Relaxed structures: LaLuAl2O6

Biaxial strain was applied to LaLuAl2O6 in the (001) plane. Positive strain is tensile. The atoms and the rest of the lattice relaxed, so that the only stress is the imposed one.

LaLuAl2O6 (I-42m), +1% biaxial strain in the (001) plane, relaxed in r2SCAN (our DFT code):
{"group": "I-42m", "cell": {"a": 5.309, "c": 7.473}, "sites": [["Al", "4d", 0, 0.5, 0.25], ["La", "2b", 0, 0, 0.5], ["Lu", "2a", 0, 0, 0], ["O", "4c", 0, 0.5, 0], ["O", "8i", 0.197, 0.197, 0.7659]]}

LaLuAl2O6 (I-42m), +1% biaxial strain in the (001) plane, relaxed in PBEsol (GPAW):
{"group": "I-42m", "cell": {"a": 5.306, "c": 7.484}, "sites": [["Al", "4d", 0, 0.5, 0.25], ["La", "2b", 0, 0, 0.5], ["Lu", "2a", 0, 0, 0], ["O", "4c", 0, 0.5, 0], ["O", "8i", 0.1947, 0.1947, 0.7661]]}

LaLuAl2O6 (I-42m), +1% biaxial strain in the (001) plane, relaxed in PBE (our DFT code):
{"group": "I-42m", "cell": {"a": 5.359, "c": 7.522}, "sites": [["Al", "4d", 0, 0.5, 0.25], ["La", "2b", 0, 0, 0.5], ["Lu", "2a", 0, 0, 0], ["O", "4c", 0, 0.5, 0], ["O", "8i", 0.1951, 0.1951, 0.7656]]}

LaLuAl2O6 (I-42m), +2% biaxial strain in the (001) plane, relaxed in r2SCAN (our DFT code):
{"group": "I-42m", "cell": {"a": 5.362, "c": 7.421}, "sites": [["Al", "4d", 0, 0.5, 0.25], ["La", "2b", 0, 0, 0.5], ["Lu", "2a", 0, 0, 0], ["O", "4c", 0, 0.5, 0], ["O", "8i", 0.1967, 0.1967, 0.7658]]}

LaLuAl2O6 (I-42m), +2% biaxial strain in the (001) plane, relaxed in PBEsol (GPAW):
{"group": "I-42m", "cell": {"a": 5.359, "c": 7.434}, "sites": [["Al", "4d", 0, 0.5, 0.25], ["La", "2b", 0, 0, 0.5], ["Lu", "2a", 0, 0, 0], ["O", "4c", 0, 0.5, 0], ["O", "8i", 0.1945, 0.1945, 0.766]]}

LaLuAl2O6 (I-42m), +2% biaxial strain in the (001) plane, relaxed in PBE (our DFT code):
{"group": "I-42m", "cell": {"a": 5.412, "c": 7.469}, "sites": [["Al", "4d", 0, 0.5, 0.25], ["La", "2b", 0, 0, 0.5], ["Lu", "2a", 0, 0, 0], ["O", "4c", 0, 0.5, 0], ["O", "8i", 0.1948, 0.1948, 0.7655]]}

LaLuAl2O6 (I-42m), +3% biaxial strain in the (001) plane, relaxed in r2SCAN (our DFT code):
{"group": "I-42m", "cell": {"a": 5.414, "c": 7.372}, "sites": [["Al", "4d", 0, 0.5, 0.25], ["La", "2b", 0, 0, 0.5], ["Lu", "2a", 0, 0, 0], ["O", "4c", 0, 0.5, 0], ["O", "8i", 0.1963, 0.1963, 0.7658]]}

LaLuAl2O6 (I-42m), +3% biaxial strain in the (001) plane, relaxed in PBEsol (GPAW):
{"group": "I-42m", "cell": {"a": 5.411, "c": 7.386}, "sites": [["Al", "4d", 0, 0.5, 0.25], ["La", "2b", 0, 0, 0.5], ["Lu", "2a", 0, 0, 0], ["O", "4c", 0, 0.5, 0], ["O", "8i", 0.1941, 0.1941, 0.7659]]}

LaLuAl2O6 (I-42m), +3% biaxial strain in the (001) plane, relaxed in PBE (our DFT code):
{"group": "I-42m", "cell": {"a": 5.465, "c": 7.42}, "sites": [["Al", "4d", 0, 0.5, 0.25], ["La", "2b", 0, 0, 0.5], ["Lu", "2a", 0, 0, 0], ["O", "4c", 0, 0.5, 0], ["O", "8i", 0.1942, 0.1942, 0.7655]]}

LaLuAl2O6 (I-42m), +3% biaxial strain in the (001) plane, other dimensions held, relaxed in r2SCAN (our DFT code):
{"group": "I-42m", "cell": {"a": 5.414, "c": 7.528}, "sites": [["Al", "4d", 0, 0.5, 0.25], ["La", "2b", 0, 0, 0.5], ["Lu", "2a", 0, 0, 0], ["O", "4c", 0, 0.5, 0], ["O", "8i", 0.1949, 0.1949, 0.7661]]}

LaLuAl2O6 (I-42m), +3% biaxial strain in the (001) plane, other dimensions held, relaxed in PBEsol (GPAW):
{"group": "I-42m", "cell": {"a": 5.411, "c": 7.537}, "sites": [["Al", "4d", 0, 0.5, 0.25], ["La", "2b", 0, 0, 0.5], ["Lu", "2a", 0, 0, 0], ["O", "4c", 0, 0.5, 0], ["O", "8i", 0.1927, 0.1927, 0.7662]]}

LaLuAl2O6 (I-42m), +3% biaxial strain in the (001) plane, other dimensions held, relaxed in PBE (our DFT code):
{"group": "I-42m", "cell": {"a": 5.465, "c": 7.578}, "sites": [["Al", "4d", 0, 0.5, 0.25], ["La", "2b", 0, 0, 0.5], ["Lu", "2a", 0, 0, 0], ["O", "4c", 0, 0.5, 0], ["O", "8i", 0.1929, 0.1929, 0.7657]]}
